Crystal record: InGaS2 (P-6m2)

The starting structure is that of GaSe (P-6m2), with half of the Ga replaced by In and Se replaced by S in one ordered arrangement.

Method
Structure relaxed by PBE+D3(BJ) in the program VASP. Also run on that structure: the hybrid HSE06@PBE (GPAW), r2SCAN+D3(BJ) (GPAW) and RPBE+D3 (GPAW).

Computing times, on virtual CPUs of a shared server
Method | k-points | One run
PBE+D3(BJ) (VASP) | 8×8×2 | not given
RPBE+D3 (GPAW) | 8×8×2 | 1.6 min on 2 CPUs
r2SCAN+D3(BJ) (GPAW) | 8×8×2 | 4.1 min on 2 CPUs
HSE06@PBE (GPAW) | 5×5×1 | 66 s on 2 CPUs
One run is the wall time to compute the 8-atom cell from scratch, at fixed geometry with those k-points, plus any analysis of its bands, orbitals and charges, which differs between methods.

The formation energy's elemental references include the S8 molecule.

Structure
The crystal is hexagonal (P-6m2). Its primitive cell in fractional coordinates:
a, b, c = 3.728, 3.728, 15.715 Å; α, β, γ = 90°, 90°, 120°
S 0.6667 0.3333 0.857
S 0.6667 0.3333 0.143
S 0.3333 0.6667 0.6696
S 0.3333 0.6667 0.3304
Ga 0 0 0.078
Ga 0 0 0.922
In 0.6667 0.3333 0.4114
In 0.6667 0.3333 0.5886

Properties
Property | Method and value
Band gap (eV) | PBE+D3(BJ) gives 1.01, HSE06@PBE gives 1.78, r2SCAN+D3(BJ) gives 1.42, RPBE+D3 gives 1.13
Formation energy (eV/atom) | PBE+D3(BJ) gives −0.631
Volume per atom (Å³) | PBE+D3(BJ) gives 23.65
Harmonic-mean electron mass (m_e) | PBE+D3(BJ) gives 0.164
Harmonic-mean hole mass (m_e) | PBE+D3(BJ) gives 0.36
Highest TO phonon at Γ (cm⁻¹) | PBE+D3(BJ) gives 333

In PBE+D3(BJ) the gap is direct; the valence edge is mainly S p; the conduction edge is mainly Ga s and S s.

Stability
At 0 K, PBE+D3(BJ) finds no imaginary vibration at the zone centre.